Relaxed structures: MnCoPd3Ni3

In MnCoPd3Ni3, one Mn atom in 4 was replaced by Mg, Ti or V. All runs used one cell of 32 atoms, in which the atoms and the lattice relaxed.

MnCoPd3Ni3 (P4mm), spin-polarized, relaxed in PBEsol:
{"group": "P4mm", "cell": {"a": 3.7, "c": 7.244}, "sites": [["Co", "1a", 0, 0, 0.5197], ["Mn", "1a", 0, 0, 0.9842], ["Ni", "1b", 0.5, 0.5, 0.9838], ["Ni", "2c", 0, 0.5, 0.7543], ["Pd", "1b", 0.5, 0.5, 0.5171], ["Pd", "2c", 0, 0.5, 0.2434]]}

Mg substituting for Mn in MnCoPd3Ni3 (P4mm), 1 in 4, spin-polarized, relaxed in PBEsol:
{"group": "I4mm", "cell": {"a": 7.422, "c": 14.481}, "sites": [["Co", "2a", 0, 0, 0.237], ["Co", "2a", 0, 0, 0.7406], ["Co", "4b", 0, 0.5, 0.2416], ["Mg", "2a", 0, 0, 0.0068], ["Mn", "2a", 0, 0, 0.5085], ["Mn", "4b", 0, 0.5, 0.0066], ["Ni", "8c", 0.2455, 0.2455, 0.5085], ["Ni", "8d", 0, 0.2505, 0.6234], ["Ni", "8d", 0, 0.2593, 0.124], ["Pd", "8c", 0.2497, 0.2497, 0.2413], ["Pd", "8d", 0, 0.2489, 0.3781], ["Pd", "8d", 0, 0.2515, 0.8774]]}

Mg substituting for Mn in MnCoPd3Ni3 (P4mm), 1 in 4, spin-polarized, relaxed in r2SCAN:
{"group": "I4mm", "cell": {"a": 7.497, "c": 14.636}, "sites": [["Co", "2a", 0, 0, 0.2387], ["Co", "2a", 0, 0, 0.7416], ["Co", "4b", 0, 0.5, 0.2417], ["Mg", "2a", 0, 0, 0.0057], ["Mn", "2a", 0, 0, 0.5085], ["Mn", "4b", 0, 0.5, 0.0074], ["Ni", "8c", 0.2465, 0.2465, 0.5082], ["Ni", "8d", 0, 0.2501, 0.6225], ["Ni", "8d", 0, 0.2564, 0.1233], ["Pd", "8c", 0.2499, 0.2499, 0.2409], ["Pd", "8d", 0, 0.2495, 0.3785], ["Pd", "8d", 0, 0.2511, 0.8785]]}

Ti substituting for Mn in MnCoPd3Ni3 (P4mm), 1 in 4, spin-polarized, relaxed in PBEsol:
{"group": "I4mm", "cell": {"a": 7.404, "c": 14.501}, "sites": [["Co", "2a", 0, 0, 0.2403], ["Co", "2a", 0, 0, 0.7402], ["Co", "4b", 0, 0.5, 0.2395], ["Mn", "2a", 0, 0, 0.5077], ["Mn", "4b", 0, 0.5, 0.0084], ["Ni", "8c", 0.2493, 0.2493, 0.5083], ["Ni", "8d", 0, 0.2491, 0.1225], ["Ni", "8d", 0, 0.2495, 0.623], ["Pd", "8c", 0.25, 0.25, 0.2415], ["Pd", "8d", 0, 0.2499, 0.3785], ["Pd", "8d", 0, 0.2506, 0.8788], ["Ti", "2a", 0, 0, 0.0057]]}

Ti substituting for Mn in MnCoPd3Ni3 (P4mm), 1 in 4, spin-polarized, relaxed in r2SCAN:
{"group": "I4mm", "cell": {"a": 7.485, "c": 14.65}, "sites": [["Co", "2a", 0, 0, 0.2413], ["Co", "2a", 0, 0, 0.7418], ["Co", "4b", 0, 0.5, 0.2403], ["Mn", "2a", 0, 0, 0.5074], ["Mn", "4b", 0, 0.5, 0.009], ["Ni", "8c", 0.2494, 0.2494, 0.5079], ["Ni", "8d", 0, 0.2481, 0.1217], ["Ni", "8d", 0, 0.2484, 0.6222], ["Pd", "8c", 0.2498, 0.2498, 0.7409], ["Pd", "8d", 0, 0.2502, 0.8797], ["Pd", "8d", 0, 0.2502, 0.3788], ["Ti", "2a", 0, 0, 0.0058]]}

V substituting for Mn in MnCoPd3Ni3 (P4mm), 1 in 4, spin-polarized, relaxed in PBEsol:
{"group": "I4mm", "cell": {"a": 7.393, "c": 14.465}, "sites": [["Co", "2a", 0, 0, 0.2423], ["Co", "2a", 0, 0, 0.74], ["Co", "4b", 0, 0.5, 0.2389], ["Mn", "2a", 0, 0, 0.5072], ["Mn", "4b", 0, 0.5, 0.0093], ["Ni", "8c", 0.2477, 0.2477, 0.0082], ["Ni", "8d", 0, 0.244, 0.1214], ["Ni", "8d", 0, 0.2483, 0.6224], ["Pd", "8c", 0.2499, 0.2499, 0.7415], ["Pd", "8d", 0, 0.2495, 0.8796], ["Pd", "8d", 0, 0.2506, 0.3788], ["V", "2a", 0, 0, 0.0066]]}

V substituting for Mn in MnCoPd3Ni3 (P4mm), 1 in 4, spin-polarized, relaxed in r2SCAN (doubtful):
{"group": "I4mm", "cell": {"a": 7.471, "c": 14.636}, "sites": [["Co", "2a", 0, 0, 0.2441], ["Co", "2a", 0, 0, 0.7409], ["Co", "4b", 0, 0.5, 0.2396], ["Mn", "2a", 0, 0, 0.507], ["Mn", "4b", 0, 0.5, 0.0094], ["Ni", "8c", 0.2476, 0.2476, 0.0081], ["Ni", "8d", 0, 0.2425, 0.1207], ["Ni", "8d", 0, 0.2483, 0.6217], ["Pd", "8c", 0.2493, 0.2493, 0.7409], ["Pd", "8d", 0, 0.2492, 0.8803], ["Pd", "8d", 0, 0.2504, 0.3791], ["V", "2a", 0, 0, 0.0069]]}
